Relaxed structures: TaNb2Mo4

In TaNb2Mo4, every Ta atom was replaced by Ti, V or W. Each began in the structure of TaNb2Mo4, and the atoms and the lattice relaxed within its symmetry.

TaNb2Mo4 (R3m), unstable to distortion according to a learned potential, relaxed in r2SCAN:
{"group": "R3m", "cell": {"a": 3.052, "c": 44.462}, "sites": [["Mo", "3a", 0, 0, 0.428], ["Mo", "3a", 0, 0, 0.5688], ["Mo", "3a", 0, 0, 0.7169], ["Mo", "3a", 0, 0, 0.8576], ["Nb", "3a", 0, 0, 0.0021], ["Nb", "3a", 0, 0, 0.1428], ["Ta", "3a", 0, 0, 0.284]]}

TaNb2Mo4 (R3m), unstable to distortion according to a learned potential, relaxed in PBEsol:
{"group": "R3m", "cell": {"a": 3.035, "c": 43.882}, "sites": [["Mo", "3a", 0, 0, 0.4281], ["Mo", "3a", 0, 0, 0.569], ["Mo", "3a", 0, 0, 0.7166], ["Mo", "3a", 0, 0, 0.8575], ["Nb", "3a", 0, 0, 0.002], ["Nb", "3a", 0, 0, 0.1427], ["Ta", "3a", 0, 0, 0.2842]]}

TaNb2Mo4 (R3m), unstable to distortion according to a learned potential, relaxed in HSE06:
{"group": "R3m", "cell": {"a": 3.048, "c": 44.114}, "sites": [["Mo", "3a", 0, 0, 0.428], ["Mo", "3a", 0, 0, 0.5684], ["Mo", "3a", 0, 0, 0.7171], ["Mo", "3a", 0, 0, 0.8575], ["Nb", "3a", 0, 0, 0.0025], ["Nb", "3a", 0, 0, 0.1426], ["Ta", "3a", 0, 0, 0.2839]]}

TiNb2Mo4 (R3m), unstable to distortion according to a learned potential, relaxed in r2SCAN:
{"group": "R3m", "cell": {"a": 3.018, "c": 44.937}, "sites": [["Mo", "3a", 0, 0, 0.4277], ["Mo", "3a", 0, 0, 0.569], ["Mo", "3a", 0, 0, 0.7171], ["Mo", "3a", 0, 0, 0.8586], ["Nb", "3a", 0, 0, 0.0013], ["Nb", "3a", 0, 0, 0.1432], ["Ti", "3a", 0, 0, 0.2832]]}

TiNb2Mo4 (R3m), unstable to distortion according to a learned potential, relaxed in PBEsol:
{"group": "R3m", "cell": {"a": 3.001, "c": 44.282}, "sites": [["Mo", "3a", 0, 0, 0.1416], ["Mo", "3a", 0, 0, 0.2832], ["Mo", "3a", 0, 0, 0.4306], ["Mo", "3a", 0, 0, 0.5722], ["Nb", "3a", 0, 0, 0.8569], ["Nb", "3a", 0, 0, 0.999], ["Ti", "3a", 0, 0, 0.7166]]}

TiNb2Mo4 (R3m), unstable to distortion according to a learned potential, relaxed in HSE06:
{"group": "R3m", "cell": {"a": 3.01, "c": 44.763}, "sites": [["Mo", "3a", 0, 0, 0.1414], ["Mo", "3a", 0, 0, 0.2826], ["Mo", "3a", 0, 0, 0.4314], ["Mo", "3a", 0, 0, 0.5725], ["Nb", "3a", 0, 0, 0.8568], ["Nb", "3a", 0, 0, 0.9985], ["Ti", "3a", 0, 0, 0.7168]]}

VNb2Mo4 (R3m), unstable to distortion according to a learned potential, relaxed in PBEsol:
{"group": "R3m", "cell": {"a": 3.011, "c": 42.772}, "sites": [["Mo", "3a", 0, 0, 0.4273], ["Mo", "3a", 0, 0, 0.5729], ["Mo", "3a", 0, 0, 0.7146], ["Mo", "3a", 0, 0, 0.8595], ["Nb", "3a", 0, 0, 0.1437], ["Nb", "3a", 0, 0, 0.9981], ["V", "3a", 0, 0, 0.2839]]}

VNb2Mo4 (R3m), unstable to distortion according to a learned potential, relaxed in HSE06:
{"group": "R3m", "cell": {"a": 3.033, "c": 42.711}, "sites": [["Mo", "3a", 0, 0, 0.1404], ["Mo", "3a", 0, 0, 0.285], ["Mo", "3a", 0, 0, 0.4273], ["Mo", "3a", 0, 0, 0.5731], ["Nb", "3a", 0, 0, 0.0019], ["Nb", "3a", 0, 0, 0.856], ["V", "3a", 0, 0, 0.7163]]}

WNb2Mo4 (R3m), unstable to distortion according to a learned potential, relaxed in r2SCAN:
{"group": "R3m", "cell": {"a": 3.046, "c": 43.806}, "sites": [["Mo", "3a", 0, 0, 0.1418], ["Mo", "3a", 0, 0, 0.2842], ["Mo", "3a", 0, 0, 0.429], ["Mo", "3a", 0, 0, 0.5724], ["Nb", "3a", 0, 0, 0.8568], ["Nb", "3a", 0, 0, 0], ["W", "3a", 0, 0, 0.7159]]}

WNb2Mo4 (R3m), unstable to distortion according to a learned potential, relaxed in PBEsol:
{"group": "R3m", "cell": {"a": 3.022, "c": 43.507}, "sites": [["Mo", "3a", 0, 0, 0.1419], ["Mo", "3a", 0, 0, 0.2843], ["Mo", "3a", 0, 0, 0.4291], ["Mo", "3a", 0, 0, 0.5723], ["Nb", "3a", 0, 0, 0.8569], ["Nb", "3a", 0, 0, 0.9998], ["W", "3a", 0, 0, 0.7157]]}

WNb2Mo4 (R3m), unstable to distortion according to a learned potential, relaxed in HSE06:
{"group": "R3m", "cell": {"a": 3.04, "c": 43.486}, "sites": [["Mo", "3a", 0, 0, 0.4275], ["Mo", "3a", 0, 0, 0.5709], ["Mo", "3a", 0, 0, 0.716], ["Mo", "3a", 0, 0, 0.8582], ["Nb", "3a", 0, 0, 0], ["Nb", "3a", 0, 0, 0.1433], ["W", "3a", 0, 0, 0.284]]}
